Relaxed structures: VAu3

In VAu3, one Au atom in 24 (site 1 of 2) was replaced by Ni or Ag. All runs used one cell of 32 atoms, in which the atoms and the lattice relaxed.

Ni substituting for Au (site 1 of 2) in VAu3 (I4/mmm), 1 in 24, spin-polarized, relaxed in r2SCAN:
{"group": "I4/mmm", "cell": {"a": 8.206, "c": 15.826}, "sites": [["Au", "2b", 0, 0, 0.5], ["Au", "4c", 0, 0.5, 0], ["Au", "8f", 0.25, 0.25, 0.25], ["Au", "16n", 0, 0.2441, 0.1216], ["Au", "16n", 0, 0.2509, 0.3751], ["Ni", "2a", 0, 0, 0], ["V", "4d", 0, 0.5, 0.25], ["V", "4e", 0, 0, 0.25], ["V", "8h", 0.2451, 0.2451, 0]]}

Ni substituting for Au (site 1 of 2) in VAu3 (I4/mmm), 1 in 24, spin-polarized, relaxed in PBEsol:
{"group": "I4/mmm", "cell": {"a": 8.156, "c": 15.469}, "sites": [["Au", "2b", 0, 0, 0.5], ["Au", "4c", 0, 0.5, 0], ["Au", "8f", 0.25, 0.25, 0.25], ["Au", "16n", 0, 0.2439, 0.1218], ["Au", "16n", 0, 0.2511, 0.3752], ["Ni", "2a", 0, 0, 0], ["V", "4d", 0, 0.5, 0.25], ["V", "4e", 0, 0, 0.2502], ["V", "8h", 0.2455, 0.2455, 0]]}

Ag substituting for Au (site 1 of 2) in VAu3 (I4/mmm), 1 in 24, spin-polarized, relaxed in r2SCAN:
{"group": "I4/mmm", "cell": {"a": 8.26, "c": 15.835}, "sites": [["Ag", "2a", 0, 0, 0], ["Au", "2b", 0, 0, 0.5], ["Au", "4c", 0, 0.5, 0], ["Au", "8f", 0.25, 0.25, 0.25], ["Au", "16n", 0, 0.2488, 0.1239], ["Au", "16n", 0, 0.2501, 0.3745], ["V", "4d", 0, 0.5, 0.25], ["V", "4e", 0, 0, 0.2489], ["V", "8h", 0.2475, 0.2475, 0.5]]}

Ag substituting for Au (site 1 of 2) in VAu3 (I4/mmm), 1 in 24, spin-polarized, relaxed in PBEsol:
{"group": "I4/mmm", "cell": {"a": 8.198, "c": 15.514}, "sites": [["Ag", "2a", 0, 0, 0], ["Au", "2b", 0, 0, 0.5], ["Au", "4c", 0, 0.5, 0], ["Au", "8f", 0.25, 0.25, 0.25], ["Au", "16n", 0, 0.2488, 0.124], ["Au", "16n", 0, 0.25, 0.3745], ["V", "4d", 0, 0.5, 0.25], ["V", "4e", 0, 0, 0.2489], ["V", "8h", 0.2476, 0.2476, 0.5]]}
